PtCoGe (P21/m)

The starting structure is a calculated one from the Alexandria database (agm002056795).

Structure relaxed by r2SCAN in our DFT code. Also run on that structure: the hybrid HSE06 (our DFT code). Relaxed separately: PBEsol (our DFT code) and the machine-learned potential MACE-MPA-0.

Computing times, on virtual CPUs of a shared Intel Xeon server
Method | k-points | One run
r2SCAN (our DFT code) | 11×11×7 | 3.5 min on 1 CPU
r2SCAN (VASP) | 11×11×7 | not given
PBEsol (our DFT code) | 11×11×7 | 2.3 min on 1 CPU
r2SCAN (our DFT code, second run) | 11×11×7 | 6.1 min on 2 CPUs
HSE06 (our DFT code) | 10×10×7 | 95 s on 8 CPUs
HSEsol (our DFT code) | 10×10×7 | 93 s on 8 CPUs
MACE-MPA-0 | n/a | under 1 s on 1 CPU
PBEsol+DMFT (w2dynamics) | 10×10×6 | not given
One run is the wall time to compute the 6-atom cell from scratch, at fixed geometry with those k-points, plus any analysis of its bands, orbitals and charges, which differs between methods. DMFT's k-points and times are for primitive cells, which can have fewer atoms, and one run covers its bands and all the iterations of its loop.

The properties listed below are for a state with no moment on Co. HSE06 tends to make a metal's bands too wide and its moments too large, so a GGA is often nearer to measurement. The density of states is a broadened average over interpolated bands, and can be 20% or more from the value at the Fermi level itself.

Property | r2SCAN | HSE06 | PBEsol | MACE-MPA-0
Formation energy (eV/atom) | −0.162 | n/a | −0.299 | −0.271
Volume per atom (Å³) | 13.46 | n/a | 13.29 | 13.85
Bulk modulus (GPa) | n/a | n/a | 219 | 190
Density of states at E_F (states/eV per atom) | 0.80 | 0.50 | 0.92 | n/a
Shear modulus (GPa) | n/a | n/a | 70 | 54
Debye temperature from elasticity (K) | n/a | n/a | 321 | 284
Highest phonon at Γ (cm⁻¹) | n/a | n/a | 279 | 248

It has no band gap in r2SCAN, and the states at the Fermi level are mainly Co d and Pt d. It has none in HSE06 or HSEsol either. Dynamical mean-field theory (PBEsol+DMFT in w2dynamics; U = 7.3 eV and J = 0.88 eV on Co d) describes the paramagnet at 600 K. Such results depend on U and J. The paramagnet is a Fermi liquid. It has a mass enhancement of 1.4 and no large unscreened d moment.

At 0 K, PBEsol finds no imaginary vibration at the zone centre.

The crystal is monoclinic, P21/m (No. 11), with a = 3.779 Å, b = 3.704 Å, c = 5.840 Å, β = 98.9°. Its sites are Co 2e (0.244, 3/4, 0.496); Ge 2e (0.315, 1/4, 0.754); Pt 2e (0.186, 1/4, 0.157).